Crystal record: WCu2Ni (Pmmm)

WCu2Ni was modelled from WPt2Ni (Pmmm) by replacing Pt by Cu.

How was it computed?
Structure relaxed by r2SCAN in our DFT code. Relaxed separately: the hybrid HSE06 (our DFT code).

Computing times, on virtual CPUs of a shared AMD EPYC server
Method | k-points | One run
r2SCAN (our DFT code) | 13×9×7 | 48 s on 1 CPU
r2SCAN (our DFT code, second run) | 13×9×7 | 32 s on 1 CPU
HSE06 (our DFT code) | 11×7×6 | 65 s on 2 CPUs
HSEsol+SOC (our DFT code) | 11×7×6 | 98 s on 8 CPUs
One run is the wall time to compute the 4-atom cell from scratch, at fixed geometry with those k-points, plus any analysis of its bands, orbitals and charges, which differs between methods.

The properties listed below are for a state with no moment on Ni. The plasma energy is the unscreened one, from the bands' slopes on the Fermi surface, which was sampled on a fine grid of its own, and not on the k-mesh. It is not the plasmon's energy, which is shifted by transitions between bands. Among metals that have been measured, Drude fits to optical data mostly come within 10% of such values for simple and noble metals. They are up to about 40% lower for transition metals and their compounds, and lower still for strongly correlated ones. The mean over directions is a root mean square. Spin-orbit coupling can matter with W: in tests on metals with 5d elements, it lowered the plasma energy by 5% typically and 17% at most. The product ρλ of resistivity and mean free path follows from the Fermi surface alone, which was sampled on a fine grid of its own, and not on the k-mesh. It assumes one mean free path λ for all electrons, and gives neither ρ nor λ by itself. The smaller it is, the less resistivity a thin film's or wire's surfaces add. As a guide to real films it is rough: among metals that have been measured, fits to resistivity against thickness match it for some, and are larger for most, at times tenfold. The mean over directions is a harmonic one. Spin-orbit coupling can matter with W: in tests on W and Pt, it raised ρλ by 10 to 25%. HSE06 tends to make a metal's bands too wide and its moments too large, so a GGA is often nearer to measurement.

Where are the atoms?
{"space_group": "Pmmm (No. 47)", "abc_angstrom": [2.562, 3.687, 5.23], "angles": [90, 90, 90], "sites": [["Ni", "1c", 0, 0, 0.5], ["W", "1a", 0, 0, 0], ["Cu", "2t", 0.5, 0.5, 0.2659]]}

What does the calculation predict?
Formation energy (eV/atom): r2SCAN gives 0.295, HSE06 gives 0.416
Volume per atom (Å³): r2SCAN gives 12.35, HSE06 gives 12.51
Drude plasma energy (mean over directions), in eV: r2SCAN gives 5.44
Resistivity times mean free path, ρλ (mean over directions), in 10⁻¹⁶ Ω m²: r2SCAN gives 8.57

It has no band gap in r2SCAN, and the states at the Fermi level are mainly W d and Ni d. It has none in HSE06 or HSEsol+SOC either. The force field EAM has no result, as it relaxes the crystal to another structure.

What is known of its stability?
At 0 K, PBEsol in our DFT code finds an imaginary vibration in a supercell of 160 atoms, which may only come from too few k-points, though SOGGA in the program VASP finds no imaginary vibration at the zone centre. In r2SCAN it is unstable against its elements.